Computed properties of Ta6ZrC7 (Immm)

Ta6ZrC7 was modelled from Ta6NbC7 (Immm; itself made from TaC by substitution) by replacing Nb by Zr.

The DFT code relaxed the cell in r2SCAN, with the DFT code's soft PAW datasets, plane waves to 500 eV, Gaussian smearing of 0.1 eV. A copy was also relaxed with PBEsol and the machine-learned potential PET-OMAD-S.

Computing times, on virtual CPUs of a shared Intel Xeon (Granite Rapids) server
Method | k-points | One run
r2SCAN | 10×10×10 | 4.5 min on 4 CPUs
PBEsol | 10×10×10 | 4.1 min on 2 CPUs
r2SCAN+rVV10 | 10×10×10 | 2.6 min on 4 CPUs
PET-OMAD-S | n/a | under 1 s on 1 CPU
One run is the wall time to compute the 14-atom cell from scratch, at fixed geometry with those k-points, plus any analysis of its bands, orbitals and charges, which differs between methods.

The formation energy's elemental references include diamond-cubic C. The density of states is a broadened average over interpolated bands, and can be 20% or more from the value at the Fermi level itself.

{"space_group": "Immm (No. 71)", "abc_angstrom": [3.175, 4.498, 22.232], "angles": [90, 90, 90], "sites": [["C", "4j", 0, 0.5, 0.1437], ["C", "4j", 0.5, 0, 0.215], ["C", "4j", 0.5, 0, 0.0749], ["C", "2d", 0, 0.5, 0], ["Zr", "2a", 0, 0, 0], ["Ta", "4i", 0, 0, 0.1446], ["Ta", "4i", 0, 0, 0.2852], ["Ta", "4i", 0, 0, 0.4278]]}

At 0 K, PET-OMAD-S finds no imaginary vibration in a supercell of 56 atoms.

Method | Formation energy (eV/atom) | Volume per atom (Å³) | Bulk modulus (GPa) | Density of states within 0.4 eV of E_F (states/eV per atom)
r2SCAN | −0.795 | 11.34 | n/a | 0.29
PBEsol | −0.729 | 11.15 | n/a | 0.30
PET-OMAD-S | −0.743 | 11.15 | 293 | n/a

It has no band gap in r2SCAN, and the states at the Fermi level are mainly Ta d and C p.